Relaxed structures: In2Ga3N2As3

Films of In2Ga3N2As3 with (100) faces were cut to different thicknesses. Each has the bulk's composition, and bare surfaces. Indices refer to the conventional cell of the ordered crystal (Imm2). The in-plane lattice was held at the bulk's, and all atoms relaxed.

In2Ga3N2As3 (Imm2), relaxed in PBE (Quantum ESPRESSO):
{"group": "Imm2", "cell": {"a": 3.878, "b": 3.88, "c": 26.887}, "sites": [["As", "2a", 0, 0, 0.1289], ["As", "2a", 0, 0, 0.3673], ["As", "2a", 0, 0, 0.7573], ["Ga", "2b", 0, 0.5, 0.4226], ["Ga", "2b", 0, 0.5, 0.5741], ["Ga", "2b", 0, 0.5, 0.8123], ["In", "2b", 0, 0.5, 0.1927], ["In", "2b", 0, 0.5, 0.9982], ["N", "2a", 0, 0, 0.5391], ["N", "2a", 0, 0, 0.9574]]}

The (100) surface of In2Ga3N2As3 (Imm2), 3.9 Å film, relaxed in PBE (Quantum ESPRESSO):
20
Lattice="3.8801 0 0 0 26.8807 0 0 0 14.94" pbc="T T F"
As 0 9.243 4.285
As 0 3.69 5.395
Ga 0 11.274 5.687
In 1.94 8.293 5.754
N 1.94 11.857 6.111
Ga 1.94 2.591 6.354
Ga 0 5.557 6.93
As 0 20.18 7.088
In 1.94 13.662 7.17
N 1.94 1.014 7.323
N 0 14.455 7.617
In 0 0.222 7.77
As 1.94 6.74 7.852
Ga 1.94 18.997 8.01
Ga 0 16.032 8.586
N 0 25.298 8.829
In 0 21.734 9.186
Ga 1.94 24.714 9.253
As 1.94 17.131 9.545
As 1.94 22.684 10.655

The (100) surface of In2Ga3N2As3 (Imm2), 5.8 Å film, relaxed in PBE (Quantum ESPRESSO):
30
Lattice="3.8801 0 0 0 26.8807 0 0 0 16.88" pbc="T T F"
As 0 19.987 6.034
As 0 10.053 6.076
As 0 3.745 6.179
N 0 25.718 6.637
In 1.94 8.468 6.673
N 0 14.366 6.741
Ga 1.94 18.719 6.747
Ga 1.94 25.038 6.72
In 1.94 13.448 6.792
Ga 1.94 2.513 6.952
In 0 0.074 8.44
N 1.94 1.242 8.44
Ga 0 4.902 8.44
As 1.94 6.478 8.44
Ga 0 11.038 8.44
N 1.94 11.984 8.44
Ga 0 15.368 8.44
As 1.94 16.917 8.44
In 0 21.259 8.44
As 1.94 23.12 8.44
Ga 1.94 2.513 9.928
In 1.94 13.448 10.088
N 0 14.366 10.139
Ga 1.94 18.719 10.133
In 1.94 8.468 10.207
Ga 1.94 25.038 10.16
N 0 25.718 10.243
As 0 3.745 10.701
As 0 10.053 10.804
As 0 19.987 10.846

The (100) surface of In2Ga3N2As3 (Imm2), 7.8 Å film, relaxed in PBE (Quantum ESPRESSO):
40
Lattice="3.8801 0 0 0 26.8807 0 0 0 18.82" pbc="T T F"
As 0 19.769 5.631
As 0 3.725 6.238
As 0 10.237 6.433
Ga 1.94 25.241 6.376
N 0 25.857 6.387
Ga 1.94 18.649 6.581
N 0 14.249 7.021
In 1.94 8.66 7.083
In 1.94 13.356 7.142
Ga 1.94 2.568 7.164
In 0 21.367 7.783
As 1.94 23.161 7.864
In 0 0.027 8.276
Ga 0 5.058 8.334
As 1.94 17.047 8.418
N 1.94 1.193 8.505
Ga 0 15.504 8.48
As 1.94 6.577 8.659
Ga 0 11.094 8.813
N 1.94 12.029 8.868
Ga 1.94 24.534 10.007
N 0 25.469 9.952
As 0 20.017 10.161
Ga 1.94 2.064 10.34
N 0 14.633 10.315
As 0 3.606 10.402
In 1.94 13.467 10.544
Ga 1.94 18.498 10.486
In 1.94 7.927 11.037
As 0 9.721 10.956
Ga 0 16.008 11.656
In 0 22.1 11.737
In 0 26.797 11.678
N 1.94 0.808 11.799
Ga 0 5.209 12.239
Ga 0 11.8 12.444
N 1.94 12.416 12.433
As 1.94 23.678 12.387
As 1.94 17.165 12.582
As 1.94 6.328 13.189
